Relaxed structures: Y2MnCuC

One point defect at a time was put into Y2MnCuC: Cu-on-Mn antisite; Cu vacancy. The perfect cell has 30 atoms. Its lattice was held, and the atoms relaxed.

Y2MnCuC (P4/mmm), spin-polarized, not the ground state, relaxed in r2SCAN:
{"group": "P4/mmm", "cell": {"a": 4.948, "c": 3.847}, "sites": [["C", "1b", 0, 0, 0.5], ["Cu", "1c", 0.5, 0.5, 0], ["Mn", "1a", 0, 0, 0], ["Y", "2e", 0, 0.5, 0.5]]}

Y2MnCuC (P4/mmm), spin-polarized, not the ground state, relaxed in PBEsol:
{"group": "P4/mmm", "cell": {"a": 4.88, "c": 3.682}, "sites": [["C", "1b", 0, 0, 0.5], ["Cu", "1c", 0.5, 0.5, 0], ["Mn", "1a", 0, 0, 0], ["Y", "2e", 0, 0.5, 0.5]]}

Y2MnCuC (P4/mmm), spin-polarized, not the ground state, relaxed in r2SCAN+rVV10:
{"group": "P4/mmm", "cell": {"a": 4.932, "c": 3.833}, "sites": [["C", "1b", 0, 0, 0.5], ["Cu", "1c", 0.5, 0.5, 0], ["Mn", "1a", 0, 0, 0], ["Y", "2e", 0, 0.5, 0.5]]}

A neutral Cu-on-Mn antisite in Y2MnCuC (P4/mmm), 30-atom cell, spin-polarized, not the ground state, relaxed in r2SCAN:
{"group": "I4/mmm", "cell": {"a": 6.998, "c": 23.081}, "sites": [["C", "4e", 0, 0, 0.0827], ["C", "4e", 0, 0, 0.2495], ["C", "4e", 0, 0, 0.4166], ["Cu", "2a", 0, 0, 0], ["Cu", "4c", 0, 0.5, 0], ["Cu", "8g", 0, 0.5, 0.1666], ["Mn", "2b", 0, 0, 0.5], ["Mn", "4e", 0, 0, 0.1654], ["Mn", "4e", 0, 0, 0.3332], ["Y", "8f", 0.25, 0.25, 0.25], ["Y", "16m", 0.2485, 0.2485, 0.0819]]}

A neutral Cu-on-Mn antisite in Y2MnCuC (P4/mmm), 30-atom cell, spin-polarized, not the ground state, relaxed in PBEsol (doubtful):
{"group": "I4/mmm", "cell": {"a": 6.902, "c": 22.093}, "sites": [["C", "4e", 0, 0, 0.0844], ["C", "4e", 0, 0, 0.2475], ["C", "4e", 0, 0, 0.4161], ["Cu", "2a", 0, 0, 0], ["Cu", "4c", 0, 0.5, 0], ["Cu", "8g", 0, 0.5, 0.1675], ["Mn", "2b", 0, 0, 0.5], ["Mn", "4e", 0, 0, 0.1653], ["Mn", "4e", 0, 0, 0.3325], ["Y", "8f", 0.25, 0.25, 0.25], ["Y", "16m", 0.2492, 0.2492, 0.415]]}

A neutral Cu-on-Mn antisite in Y2MnCuC (P4/mmm), 30-atom cell, spin-polarized, not the ground state, relaxed in r2SCAN+rVV10:
{"group": "I4/mmm", "cell": {"a": 6.974, "c": 22.999}, "sites": [["C", "4e", 0, 0, 0.0827], ["C", "4e", 0, 0, 0.2495], ["C", "4e", 0, 0, 0.4166], ["Cu", "2a", 0, 0, 0], ["Cu", "4c", 0, 0.5, 0], ["Cu", "8g", 0, 0.5, 0.1665], ["Mn", "2b", 0, 0, 0.5], ["Mn", "4e", 0, 0, 0.1654], ["Mn", "4e", 0, 0, 0.3332], ["Y", "8f", 0.25, 0.25, 0.25], ["Y", "16m", 0.2485, 0.2485, 0.0819]]}

A neutral Cu vacancy in Y2MnCuC (P4/mmm), 30-atom cell, spin-polarized, not the ground state, relaxed in r2SCAN:
{"group": "I4/mmm", "cell": {"a": 6.998, "c": 23.081}, "sites": [["C", "4d", 0, 0.5, 0.25], ["C", "8g", 0, 0.5, 0.0826], ["Cu", "2b", 0, 0, 0.5], ["Cu", "4e", 0, 0, 0.1664], ["Cu", "4e", 0, 0, 0.334], ["Mn", "4c", 0, 0.5, 0], ["Mn", "8g", 0, 0.5, 0.1664], ["Y", "8f", 0.25, 0.25, 0.25], ["Y", "16m", 0.2484, 0.2484, 0.4164]]}

A neutral Cu vacancy in Y2MnCuC (P4/mmm), 30-atom cell, spin-polarized, not the ground state, relaxed in PBEsol:
{"group": "I4/mmm", "cell": {"a": 6.902, "c": 22.093}, "sites": [["C", "4d", 0, 0.5, 0.25], ["C", "8g", 0, 0.5, 0.0828], ["Cu", "2b", 0, 0, 0.5], ["Cu", "4e", 0, 0, 0.1675], ["Cu", "4e", 0, 0, 0.334], ["Mn", "4c", 0, 0.5, 0], ["Mn", "8g", 0, 0.5, 0.1666], ["Y", "8f", 0.25, 0.25, 0.25], ["Y", "16m", 0.2487, 0.2487, 0.4163]]}

A neutral Cu vacancy in Y2MnCuC (P4/mmm), 30-atom cell, spin-polarized, not the ground state, relaxed in r2SCAN+rVV10:
{"group": "I4/mmm", "cell": {"a": 6.974, "c": 22.999}, "sites": [["C", "4d", 0, 0.5, 0.25], ["C", "8g", 0, 0.5, 0.0826], ["Cu", "2b", 0, 0, 0.5], ["Cu", "4e", 0, 0, 0.1665], ["Cu", "4e", 0, 0, 0.3341], ["Mn", "4c", 0, 0.5, 0], ["Mn", "8g", 0, 0.5, 0.1664], ["Y", "8f", 0.25, 0.25, 0.25], ["Y", "16m", 0.2486, 0.2486, 0.4165]]}
